Trigonal Co4Sb4SeS3 from first principles

This crystal was derived from IrSbSe (P213) by replacing 75% of the Se by S in an ordered pattern, then replacing Ir by Co.

Method
HSE06: hybrid DFT (VASP), gave the structure
r2SCAN: meta-GGA DFT (VASP), relaxed for itself
SevenNet-0: machine-learned potential, relaxed for itself

Computing times, on virtual CPUs of a shared Intel Xeon server
Method | k-points | One run
HSE06 (VASP) | 3×3×3 | not given
r2SCAN (VASP) | 4×4×4 | not given
rSCAN (GPAW) | 4×4×4 | 9.5 min on 4 CPUs
rMGGAC (VASP) | 4×4×4 | not given
HSE03 (VASP) | 2×2×2 | not given
SevenNet-0 | n/a | under 1 s on 1 CPU
One run is the wall time to compute the 12-atom cell from scratch, at fixed geometry with those k-points, plus any analysis of its bands, orbitals and charges, which differs between methods. Semilocal runs correct the energies, forces and stresses of HSE06 (VASP) for a coarse k-mesh, and a single run's time leaves them out.

The properties listed below are for a state with no moment on Co. Spin-orbit coupling is left out of the properties listed below, though the crystal holds Sb. The formation energy's elemental references include the S8 molecule. The HSE06 k-mesh is coarse, which can put its gap about 0.05 eV off.

Structure
The crystal is trigonal (R3). Its primitive cell in POSCAR format:
Co4Sb4SeS3
1.0
5.8486 0.0102 -0.0102
0.0102 5.8486 0.0102
-0.0102 0.0102 5.8486
S Se Sb Co
3 1 4 4
Direct
0.8713 0.8708 0.8709
0.6292 0.1291 0.3713
0.3709 0.6287 0.1292
0.1261 0.3739 0.6261
0.6234 0.6258 0.6257
0.8742 0.3743 0.1234
0.1257 0.8766 0.3742
0.3809 0.1191 0.8809
0.269 0.2648 0.2604
0.2352 0.7396 0.769
0.7604 0.231 0.7352
0.7337 0.7663 0.2337

Properties
Property | HSE06 | r2SCAN | SevenNet-0
Band gap (eV) | 1.32 | 0.73 | n/a
Formation energy (eV/atom) | −0.356 | −0.349 | −0.328
Volume per atom (Å³) | 16.67 | 16.88 | 17.10
Bulk modulus (GPa) | n/a | n/a | 105
Harmonic-mean electron mass (m_e) | 2.508 | 2.687 | n/a
Harmonic-mean hole mass (m_e) | 0.34 | n/a | n/a

In HSE06 the gap is indirect. PBEsol in the program VASP disagrees on the harmonic-mean electron mass, giving 3.643 m_e.

Stability
At 0 K, SevenNet-0 finds no imaginary vibration at the zone centre.